Relaxed structures: HfSiC2

The amount of P in HfSiC2 was varied, by putting it in place of one C atom (site 6 of 6) in cells of 36 and 12 atoms. In each cell the atoms and the lattice relaxed.

HfSiC2 (P3m1), relaxed in PBE (GPAW):
{"group": "P3m1", "cell": {"a": 3.321, "c": 16.74}, "sites": [["C", "1a", 0, 0, 0.3852], ["C", "1a", 0, 0, 0.8664], ["C", "1b", "1/3", "2/3", 0.0156], ["C", "1b", "1/3", "2/3", 0.7179], ["C", "1c", "2/3", "1/3", 0.2007], ["C", "1c", "2/3", "1/3", 0.5689], ["Hf", "1a", 0, 0, 0.5156], ["Hf", "1b", "1/3", "2/3", 0.149], ["Hf", "1c", "2/3", "1/3", 0.3316], ["Si", "1a", 0, 0, 0.9816], ["Si", "1b", "1/3", "2/3", 0.832], ["Si", "1c", "2/3", "1/3", 0.6818]]}

P substituting for C (site 6 of 6) in HfSiC2 (P3m1), 5.56% P, relaxed in PBE (GPAW):
{"group": "P31m", "cell": {"a": 5.8, "c": 16.964}, "sites": [["C", "1a", 0, 0, 0.7164], ["C", "2b", "1/3", "2/3", 0.0122], ["C", "2b", "1/3", "2/3", 0.7147], ["C", "3c", 0, 0.333, 0.5683], ["C", "3c", 0, 0.3474, 0.2055], ["C", "3c", 0, 0.6617, 0.8623], ["C", "3c", 0, 0.667, 0.3883], ["Hf", "1a", 0, 0, 0.172], ["Hf", "2b", "1/3", "2/3", 0.1517], ["Hf", "3c", 0, 0.3338, 0.3362], ["Hf", "3c", 0, 0.6666, 0.5161], ["P", "1a", 0, 0, 0.0216], ["Si", "1a", 0, 0, 0.8287], ["Si", "2b", "1/3", "2/3", 0.8259], ["Si", "3c", 0, 0.3331, 0.6787], ["Si", "3c", 0, 0.6253, 0.9748]]}

P substituting for C (site 6 of 6) in HfSiC2 (P3m1), 16.7% P, relaxed in PBE (GPAW):
12
Lattice="3.388 0 0 -1.694 2.9341 0 0 0 17.561" pbc="T T T"
P 0 1.956 0.376
Hf 0 1.956 3.061
C 1.694 0.978 3.873
Hf 1.694 0.978 6.062
C 0 0 6.939
Hf 0 0 9.082
C 1.694 0.978 9.954
Si 1.694 0.978 11.808
C 0 1.956 12.447
Si 0 1.956 14.32
C 0 0 14.937
Si 0 0 16.83
